Crystal record: H4SnAs2F2 (C2/m)

This crystal was built from H4SnN2F2 (C2/m) by replacing N by As.

How was it computed?
r2SCAN+D3(BJ): meta-GGA DFT (our DFT code), gave the structure
HSE06+D3(BJ): hybrid DFT (our DFT code), relaxed for itself
rVV10: plane-wave DFT (our DFT code), relaxed for itself

Computing times, on virtual CPUs of a shared AMD EPYC server
Method | k-points | One run
r2SCAN+D3(BJ) (our DFT code) | 9×9×6 | 1.7 min on 1 CPU
r2SCAN+D3(BJ) (VASP) | 9×9×6 | not given
rVV10 (our DFT code) | 9×9×6 | 62 s on 1 CPU
r2SCAN+rVV10 (VASP) | 9×9×6 | not given
HSE06+D3(BJ) (our DFT code) | 4×4×3 | 45 s on 1 CPU
One run is the wall time to compute the 9-atom cell from scratch, at fixed geometry with those k-points, plus any analysis of its bands, orbitals and charges, which differs between methods. Semilocal runs correct the energies, forces and stresses of HSE06+D3(BJ) (our DFT code) for a coarse k-mesh, and a single run's time leaves them out.

A machine-learned potential finds that this structure, once disturbed, distorts and gains at least 8 meV per atom. HSE06+D3(BJ) (our DFT code): In tests on layered crystals, this functional made a layer's own lattice about 1% too small, and put the layers about 3% too close. The HSE06+D3(BJ) k-mesh is coarse, which can put its gap about 0.05 eV off. The density of states is a broadened average over interpolated bands, and can be 20% or more from the value at the Fermi level itself.

Where are the atoms?
{"space_group": "C2/m (No. 12)", "abc_angstrom": [12.56, 4.157, 5.457], "angles": [90, 105.12, 90], "sites": [["H", "4i", 0.734, 0, 0.2402], ["H", "4i", 0.3695, 0, 0.4632], ["As", "4i", 0.6165, 0, 0.2566], ["F", "4i", 0.1009, 0, 0.768], ["Sn", "2a", 0, 0, 0]]}

What does the calculation predict?
Property | Method and value
Band gap (eV) | r2SCAN+D3(BJ) gives 0.75, HSE06+D3(BJ) gives 1.20, rVV10 gives 0.00
Formation energy (eV/atom) | r2SCAN+D3(BJ) gives −0.613, HSE06+D3(BJ) gives −0.555, rVV10 gives −0.549
Volume per atom (Å³) | r2SCAN+D3(BJ) gives 15.28, HSE06+D3(BJ) gives 15.06, rVV10 gives 15.61
Density of states at E_F (states/eV per atom) | rVV10 gives 0.04

In r2SCAN+D3(BJ) the gap is indirect; the valence edge is mainly As p.

What is known of its stability?
At 0 K, r2SCAN+D3(BJ) finds no imaginary vibration at the zone centre, though rVV10 finds it unstable, with imaginary vibration at the zone centre (down to 113i cm⁻¹).